Crystal record: TaNbAu2 (P4/mmm)

TaNbAu2 was modelled from TaNbPd2 (P4/mmm) by replacing Pd by Au.

Structure relaxed by r2SCAN in our DFT code. Relaxed separately: PBEsol (our DFT code).

Computing times, on virtual CPUs of a shared AMD EPYC server
Method | k-points | One run
r2SCAN (our DFT code) | 9×9×9 | 32 s on 1 CPU
PBEsol (our DFT code) | 9×9×9 | 22 s on 1 CPU
MS0 (VASP) | 9×9×9 | not given
TPSS (VASP) | 9×9×9 | not given
HSE06 (our DFT code) | 7×7×7 | 48 s on 2 CPUs
HSE12s (our DFT code) | 7×7×7 | 55 s on 2 CPUs
One run is the wall time to compute the 4-atom cell from scratch, at fixed geometry with those k-points, plus any analysis of its bands, orbitals and charges, which differs between methods.

The plasma energy is the unscreened one, from the bands' slopes on the Fermi surface, which was sampled on a fine grid of its own, and not on the k-mesh. It is not the plasmon's energy, which is shifted by transitions between bands. Among metals that have been measured, Drude fits to optical data mostly come within 10% of such values for simple and noble metals. They are up to about 40% lower for transition metals and their compounds, and lower still for strongly correlated ones. The mean over directions is a root mean square. Spin-orbit coupling can matter with Au and Ta: in tests on metals with 5d elements, it lowered the plasma energy by 5% typically and 17% at most. The resistivity is only the part that phonons cause in a perfect, ordered crystal, by the Boltzmann equation with harmonic phonons and no thermal expansion. In tests, half of 74 compounds measured 1.1 to 2 times r2SCAN's value, or 1.2 to 2.1 times PBEsol's, in part from their defects. A quarter measured more, carbides often several times as much, and a few about a third less than was computed. Spin-orbit coupling is left out, and can matter with Au or Ta: in tests with Ta, W, Re, Ir and Pt, leaving it out put the resistivity 4 to 36% low. The mean over directions is the inverse of the mean conductivity, and is near a polycrystal's value.

data_TaNbAu2
_symmetry_space_group_name_H-M 'P4/mmm'
_symmetry_Int_Tables_number 123
_cell_length_a 4.082
_cell_length_b 4.082
_cell_length_c 4.164
_cell_angle_alpha 90
_cell_angle_beta 90
_cell_angle_gamma 90
loop_
_atom_site_label
_atom_site_fract_x
_atom_site_fract_y
_atom_site_fract_z
Nb1 0.5 0.5 0
Au1 0 0.5 0.5
Ta1 0 0 0

Property | Method and value
Formation energy (eV/atom) | r2SCAN gives −0.091, PBEsol gives −0.119
Volume per atom (Å³) | r2SCAN gives 17.35, PBEsol gives 16.97
Resistivity from phonons at 300 K (mean over directions), in μΩ cm | r2SCAN gives 14.0, PBEsol gives 14.3
Drude plasma energy (mean over directions), in eV | r2SCAN gives 6.37, PBEsol gives 6.70

It has no band gap in r2SCAN, and the states at the Fermi level are mainly Nb d and Ta d. It has none in HSE06 or HSE12s either.

At 0 K, r2SCAN finds no imaginary vibration in a supercell of 108 atoms.